Hf3PdCoAuAl3 (P-6)

Hf3PdCoAuAl3 was built from Hf3RhCoCuAl3 (P-6) by replacing Rh by Pd, then replacing Cu by Au.

Structure relaxed by r2SCAN in the program VASP. Relaxed separately: the machine-learned potential PET-OMat-S and BEEF-vdW (VASP).

Computing times, on virtual CPUs of a shared Intel Xeon server
Method | k-points | One run
r2SCAN (VASP) | 5×5×9 | not given
r2SCAN (GPAW) | 5×5×9 | 12 min on 8 CPUs
BEEF-vdW (VASP) | 5×5×9 | not given
LAK (VASP) | 5×5×9 | not given
PET-OMat-S | n/a | under 1 s on 1 CPU
One run is the wall time to compute the 9-atom cell from scratch, at fixed geometry with those k-points, plus any analysis of its bands, orbitals and charges, which differs between methods.

The properties listed below are for a state with no moment on Co. BEEF-vdW is a GGA with nonlocal correlation for dispersion forces, fitted with surface chemistry in mind. The density of states is a broadened average over interpolated bands, and can be 20% or more from the value at the Fermi level itself.

Hexagonal, P-6 (No. 174), with a = 7.140 Å, c = 3.437 Å
Al 3k (0.0590, 0.3971, 1/2)
Co 1b (0, 0, 1/2)
Au 1c (1/3, 2/3, 0)
Pd 1f (2/3, 1/3, 1/2)
Hf 3j (0.3082, 0.2506, 0)

Property | Method and value
Formation energy (eV/atom) | r2SCAN gives −0.641, PET-OMat-S gives −0.623, BEEF-vdW gives −0.570
Volume per atom (Å³) | r2SCAN gives 16.86, PET-OMat-S gives 17.22, BEEF-vdW gives 17.30
Bulk modulus (GPa) | PET-OMat-S gives 133
Density of states at E_F (states/eV per atom) | r2SCAN gives 0.32, BEEF-vdW gives 0.42

It has no band gap in r2SCAN, and the states at the Fermi level are mainly Hf d and Co d.

At 0 K, PET-OMat-S finds it unstable, with imaginary vibration in a supercell of 36 atoms (down to 64i cm⁻¹).